Tetragonal Hg3Sn2Se5 from first principles

Hg3Sn2Se5 was modelled from Pb3Sn2Se5 (I4/mmm; itself made from PbSe by substitution) by replacing Pb by Hg.

How was it computed?
We optimised the atoms and lattice with plane-wave r2SCAN in VASP, keeping the symmetry. For comparison we relaxed it with PBEsol (VASP) and the machine-learned potential PET-OMat-S.

Computing times, on virtual CPUs of a shared Intel Xeon server
Method | k-points | One run
r2SCAN (VASP) | 8×8×8 | 4.4 min on 12 CPUs
PBEsol (VASP) | 8×8×8 | 3.5 min on 2 CPUs
TM (VASP) | 8×8×8 | 3.9 min on 4 CPUs
HSE06 (VASP) | 4×4×4 | 32 min on 16 CPUs
PET-OMat-S | n/a | under 1 s on 1 CPU
One run is the wall time to compute the 10-atom cell from scratch, at fixed geometry with those k-points, plus any analysis of its bands, orbitals and charges, which differs between methods.

A machine-learned potential finds that this structure, once disturbed, distorts and gains at least 29 meV per atom. The density of states is a broadened average over interpolated bands, and can be 20% or more from the value at the Fermi level itself.

Where are the atoms?
The crystal is tetragonal (I4/mmm). Its primitive cell in extended XYZ format, in Å:
10
Lattice="0 -4.1302 0 -4.1302 0 0 2.0651 -2.0651 -14.5984" pbc="T T T"
Se -2.065 -2.065 0
Se 0 -4.13 -2.945
Se -2.065 -2.065 -5.831
Se 0 -4.13 -8.767
Se -2.065 -2.065 -11.653
Sn 0 -4.13 -11.651
Sn -2.065 -2.065 -2.948
Hg 0 0 0
Hg 0 -4.13 -5.883
Hg -2.065 -2.065 -8.715

What does the calculation predict?
Property | Method and value
Formation energy (eV/atom) | r2SCAN gives −0.246, PBEsol gives −0.255, PET-OMat-S gives −0.209
Volume per atom (Å³) | r2SCAN gives 24.90, PBEsol gives 24.08, PET-OMat-S gives 25.73
Bulk modulus (GPa) | PET-OMat-S gives 51
Density of states at E_F (states/eV per atom) | r2SCAN gives 0.26, PBEsol gives 0.28

It has no band gap in r2SCAN.

What is known of its stability?
At 0 K, PET-OMat-S finds it unstable, with imaginary vibration in a supercell of 40 atoms (down to 57i cm⁻¹).